Relaxed structures: InGa2AlSb4

In strained InGa2AlSb4, one Al atom in 4 was replaced by Sn or Hg. All runs used one cell of 32 atoms, in which the atoms and the lattice normal to the strained plane relaxed.

InGa2AlSb4 (Pmm2), under -1.6% of biaxial strain in the (001) plane ({001} on the underlying tetragonal axes), relaxed in PBEsol:
{"group": "Pmm2", "cell": {"a": 4.333, "b": 4.337, "c": 12.63}, "sites": [["Al", "1c", 0.5, 0, 0.7579], ["Ga", "1b", 0, 0.5, 0.0009], ["Ga", "1c", 0.5, 0, 0.2418], ["In", "1b", 0, 0.5, 0.499], ["Sb", "1a", 0, 0, 0.3617], ["Sb", "1a", 0, 0, 0.8802], ["Sb", "1d", 0.5, 0.5, 0.1215], ["Sb", "1d", 0.5, 0.5, 0.637]]}

Sn substituting for Al in InGa2AlSb4 (Pmm2), under -1.6% of biaxial strain in the (001) plane ({001} on the underlying tetragonal axes), 1 in 4, relaxed in PBEsol:
{"group": "Fmm2", "cell": {"a": 8.675, "b": 17.334, "c": 25.614}, "sites": [["Al", "4a", 0, 0, 0.4937], ["Al", "8c", 0, 0.2487, 0.4964], ["Ga", "4a", 0, 0, 0.2539], ["Ga", "4a", 0, 0, 0.7537], ["Ga", "8c", 0, 0.2499, 0.2545], ["Ga", "16e", 0.2471, 0.1251, 0.3732], ["In", "16e", 0.249, 0.1274, 0.6269], ["Sb", "8b", 0.25, 0.25, 0.0562], ["Sb", "8b", 0.25, 0.25, 0.3138], ["Sb", "8c", 0, 0.1251, 0.1945], ["Sb", "8c", 0, 0.1254, 0.4343], ["Sb", "8c", 0, 0.126, 0.6951], ["Sb", "8c", 0, 0.1313, 0.9313], ["Sb", "8d", 0.2323, 0, 0.5607], ["Sb", "8d", 0.2497, 0, 0.8137], ["Sn", "4a", 0, 0, 0.9976]]}

Hg substituting for Al in InGa2AlSb4 (Pmm2), under -1.6% of biaxial strain in the (001) plane ({001} on the underlying tetragonal axes), 1 in 4, relaxed in PBEsol:
{"group": "Fmm2", "cell": {"a": 8.675, "b": 17.334, "c": 25.473}, "sites": [["Al", "4a", 0, 0, 0.4963], ["Al", "8c", 0, 0.2488, 0.4954], ["Ga", "4a", 0, 0, 0.2538], ["Ga", "4a", 0, 0, 0.7544], ["Ga", "8c", 0, 0.2497, 0.2543], ["Ga", "16e", 0.2495, 0.1261, 0.8742], ["Hg", "4a", 0, 0, 0.9948], ["In", "16e", 0.2476, 0.1256, 0.6257], ["Sb", "8b", 0.25, 0.25, 0.0561], ["Sb", "8b", 0.25, 0.25, 0.3136], ["Sb", "8c", 0, 0.1239, 0.4346], ["Sb", "8c", 0, 0.1253, 0.1941], ["Sb", "8c", 0, 0.1258, 0.6954], ["Sb", "8c", 0, 0.129, 0.9331], ["Sb", "8d", 0.2444, 0, 0.5594], ["Sb", "8d", 0.2497, 0, 0.3147]]}
